Relaxed structures: HgSbP

Films of HgSbP with (11-20) faces were cut to different thicknesses. Each has the bulk's composition, and bare surfaces. The in-plane lattice was held at the bulk's, and all atoms relaxed.

HgSbP (P3m1), relaxed in r2SCAN (doubtful: it relaxed to a cell whose proportions differ from the given one's by over 8%):
{"group": "P3m1", "cell": {"a": 3.858, "c": 5.925}, "sites": [["Hg", "1b", "1/3", "2/3", 0.9974], ["P", "1a", 0, 0, 0.6437], ["Sb", "1c", "2/3", "1/3", 0.4065]]}

The (11-20) surface of HgSbP (P3m1), 3.8 Å film, relaxed in PBEsol:
6
Lattice="5.4338 0 0 0 6.6242 0 0 0 14.9186" pbc="T T F"
Sb 3.066 1.227 6.341
P 2.123 5.457 6.37
Hg 5.42 6.564 6.969
Hg 5.42 3.252 7.95
P 2.123 2.145 8.549
Sb 3.066 4.539 8.578

The (11-20) surface of HgSbP (P3m1), 3.8 Å film, relaxed in r2SCAN:
6
Lattice="5.9239 0 0 0 6.6821 0 0 0 14.9186" pbc="T T F"
Sb 3.388 1.162 6.395
P 2.261 5.562 6.469
Hg 5.918 6.64 7.068
Hg 5.918 3.299 7.85
P 2.261 2.221 8.45
Sb 3.388 4.503 8.523

The (11-20) surface of HgSbP (P3m1), 5.8 Å film, relaxed in PBEsol:
9
Lattice="5.4338 0 0 0 6.6242 0 0 0 16.8372" pbc="T T F"
Hg 4.866 3.985 5.579
P 1.953 5.481 6.578
Sb 3.568 0.793 6.765
P 2.062 2.017 8.419
Sb 3.272 4.283 8.419
Hg 0.287 6.303 8.419
Sb 3.568 0.793 10.072
P 1.953 5.481 10.259
Hg 4.866 3.985 11.259

The (11-20) surface of HgSbP (P3m1), 5.8 Å film, relaxed in r2SCAN:
9
Lattice="5.9239 0 0 0 6.6821 0 0 0 16.8372" pbc="T T F"
Hg 5.306 4.085 5.329
P 2.194 5.532 6.599
Sb 3.801 0.761 6.821
P 2.294 2.06 8.419
Sb 3.514 4.316 8.419
Hg 0.365 6.276 8.419
Sb 3.801 0.761 10.016
P 2.194 5.532 10.238
Hg 5.306 4.085 11.509

The (11-20) surface of HgSbP (P3m1), 7.7 Å film, relaxed in PBEsol:
12
Lattice="5.4338 0 0 0 6.6242 0 0 0 18.7558" pbc="T T F"
Hg 0.095 3.274 6.235
Sb 3.129 1.174 6.426
P 1.949 5.461 6.485
Hg 5.41 0 7.487
P 1.941 2.201 8.434
Sb 3.262 4.451 8.405
P 1.941 5.513 10.322
Sb 3.262 1.139 10.35
Hg 5.41 3.312 11.269
P 1.949 2.149 12.271
Sb 3.129 4.486 12.33
Hg 0.095 6.587 12.521

The (11-20) surface of HgSbP (P3m1), 9.6 Å film, relaxed in PBEsol:
15
Lattice="5.4338 0 0 0 6.6242 0 0 0 20.6745" pbc="T T F"
Hg 0.187 3.129 6.293
Sb 3.023 1.198 6.384
P 1.874 5.475 6.406
Hg 5.294 6.575 7.278
Sb 3.136 4.533 8.411
P 2.107 2.162 8.559
Sb 3.709 1.266 10.337
Hg 0.073 3.455 10.337
P 1.722 5.441 10.337
P 2.107 2.162 12.115
Sb 3.136 4.533 12.263
Hg 5.294 6.575 13.397
Sb 3.023 1.198 14.291
P 1.874 5.475 14.269
Hg 0.187 3.129 14.382

The (11-20) surface of HgSbP (P3m1), 9.6 Å film, relaxed in r2SCAN:
15
Lattice="5.9239 0 0 0 6.6821 0 0 0 20.6745" pbc="T T F"
Sb 3.42 1.122 6.324
P 2.099 5.605 6.407
Hg 0.047 3.261 6.578
Hg 5.831 6.628 6.919
P 2.518 2.138 8.49
Sb 3.232 4.624 8.465
Sb 4.09 1.345 10.337
Hg 0.029 3.398 10.337
P 1.648 5.3 10.337
P 2.518 2.138 12.184
Sb 3.232 4.624 12.209
Hg 5.831 6.628 13.756
Hg 0.047 3.261 14.097
P 2.099 5.605 14.268
Sb 3.42 1.122 14.351
